Relaxed structures: AsTe

A uniaxial stress strained AsTe along [111]. Positive strain is tensile. The atoms and the rest of the lattice relaxed, so that the only stress is the imposed one.

AsTe (Fm-3m), unstable to distortion according to a learned potential, relaxed in PBE (GPAW):
{"group": "Fm-3m", "cell": {"a": 5.923}, "sites": [["As", "4a", 0, 0, 0], ["Te", "4b", 0, 0, 0.5]]}

AsTe (Fm-3m), +0.8% uniaxial strain along [111], relaxed in PBE (GPAW):
{"group": "R-3m", "cell": {"a": 4.174, "c": 10.341}, "sites": [["As", "3a", 0, 0, 0], ["Te", "3b", 0, 0, 0.5]]}

AsTe (Fm-3m), +1.6% uniaxial strain along [111], relaxed in PBE (GPAW):
{"group": "R-3m", "cell": {"a": 4.161, "c": 10.423}, "sites": [["As", "3a", 0, 0, 0], ["Te", "3b", 0, 0, 0.5]]}

AsTe (Fm-3m), +2.4% uniaxial strain along [111], relaxed in PBE (GPAW):
{"group": "R-3m", "cell": {"a": 4.148, "c": 10.505}, "sites": [["As", "3a", 0, 0, 0], ["Te", "3b", 0, 0, 0.5]]}

AsTe (Fm-3m), +2.4% uniaxial strain along [111], other dimensions held, relaxed in PBE (GPAW):
{"group": "R-3m", "cell": {"a": 4.188, "c": 10.505}, "sites": [["As", "3a", 0, 0, 0], ["Te", "3b", 0, 0, 0.5]]}
